Relaxed structures: CrNi3

In CrNi3, one Cr atom in 8 was replaced by Mn or Mo. All runs used one cell of 32 atoms, in which the atoms and the lattice relaxed.

Mn substituting for Cr in CrNi3 (Pm-3m), 1 in 8, spin-polarized, relaxed in r2SCAN:
{"group": "Pm-3m", "cell": {"a": 7.051}, "sites": [["Cr", "1b", 0.5, 0.5, 0.5], ["Cr", "3c", 0, 0.5, 0.5], ["Cr", "3d", 0, 0, 0.5], ["Mn", "1a", 0, 0, 0], ["Ni", "12i", 0, 0.2517, 0.2517], ["Ni", "12j", 0.2504, 0.2504, 0.5]]}

Mn substituting for Cr in CrNi3 (Pm-3m), 1 in 8, spin-polarized, relaxed in PBEsol:
{"group": "Pm-3m", "cell": {"a": 6.99}, "sites": [["Cr", "1b", 0.5, 0.5, 0.5], ["Cr", "3c", 0, 0.5, 0.5], ["Cr", "3d", 0, 0, 0.5], ["Mn", "1a", 0, 0, 0], ["Ni", "12i", 0, 0.2517, 0.2517], ["Ni", "12j", 0.2503, 0.2503, 0.5]]}

Mo substituting for Cr in CrNi3 (Pm-3m), 1 in 8, spin-polarized, relaxed in r2SCAN:
{"group": "Pm-3m", "cell": {"a": 7.075}, "sites": [["Cr", "1b", 0.5, 0.5, 0.5], ["Cr", "3c", 0, 0.5, 0.5], ["Cr", "3d", 0, 0, 0.5], ["Mo", "1a", 0, 0, 0], ["Ni", "12i", 0, 0.2499, 0.2499], ["Ni", "12j", 0.2502, 0.2502, 0.5]]}

Mo substituting for Cr in CrNi3 (Pm-3m), 1 in 8, spin-polarized, relaxed in PBEsol:
{"group": "Pm-3m", "cell": {"a": 7.021}, "sites": [["Cr", "1b", 0.5, 0.5, 0.5], ["Cr", "3c", 0, 0.5, 0.5], ["Cr", "3d", 0, 0, 0.5], ["Mo", "1a", 0, 0, 0], ["Ni", "12i", 0, 0.2509, 0.2509], ["Ni", "12j", 0.2506, 0.2506, 0.5]]}

Mo substituting for Cr in CrNi3 (Pm-3m), 1 in 8, spin-polarized, relaxed in HSE06 (doubtful):
{"group": "Pm-3m", "cell": {"a": 7.185}, "sites": [["Cr", "1b", 0.5, 0.5, 0.5], ["Cr", "3c", 0, 0.5, 0.5], ["Cr", "3d", 0, 0, 0.5], ["Mo", "1a", 0, 0, 0], ["Ni", "12i", 0, 0.2482, 0.2482], ["Ni", "12j", 0.2492, 0.2492, 0.5]]}
